Relaxed structures: LuScPCl

Films of LuScPCl with (11-20) faces were cut to different thicknesses. Each has the bulk's composition, and bare surfaces. The in-plane lattice was held at the bulk's, and all atoms relaxed.

The (11-20) surface of LuScPCl (R3m), 3.8 Å film, relaxed in PBEsol (VASP):
8
Lattice="6.6342 -0.004 0 -2.1858 6.2291 0 0 0 14.9057" pbc="T T F"
Cl -1.08 3.098 6.077
P 3.276 0.01 6.557
Lu 3.373 4.878 6.897
Sc 1.103 1.352 6.993
Sc 0.01 4.466 7.913
Lu 4.466 1.763 8.009
P 2.183 3.125 8.349
Cl -2.173 6.212 8.829

The (11-20) surface of LuScPCl (R3m), 5.7 Å film, relaxed in PBEsol (VASP):
12
Lattice="6.6342 -0.004 0 -2.1858 6.2291 0 0 0 16.8114" pbc="T T F"
P 1.091 6.222 6.351
Cl -1.068 3.129 6.653
Lu 3.201 4.721 6.666
Sc 1.255 1.475 6.795
Lu 4.248 1.455 8.406
P 2.193 3.14 8.406
Sc 0.223 4.824 8.406
Cl -2.164 6.187 8.406
Sc 1.255 1.475 10.016
Lu 3.201 4.721 10.146
Cl -1.068 3.129 10.158
P 1.091 6.222 10.46

The (11-20) surface of LuScPCl (R3m), 7.6 Å film, relaxed in PBEsol (VASP):
16
Lattice="6.6342 -0.004 0 -2.1858 6.2291 0 0 0 18.7171" pbc="T T F"
P 1.055 6.195 6.356
Cl -1.082 3.134 6.6
Lu 3.278 4.829 6.746
Sc 1.176 1.392 6.869
Lu 4.22 1.454 8.348
P 2.204 3.127 8.358
Sc 0.266 4.795 8.408
Cl -2.144 6.208 8.669
Cl -1.051 3.094 10.048
Sc 1.359 1.68 10.309
P 3.297 0.012 10.359
Lu 3.127 4.569 10.37
Sc 0.083 4.506 11.848
Lu 4.371 1.715 11.971
Cl 0.011 0.019 12.117
P 2.148 3.08 12.361
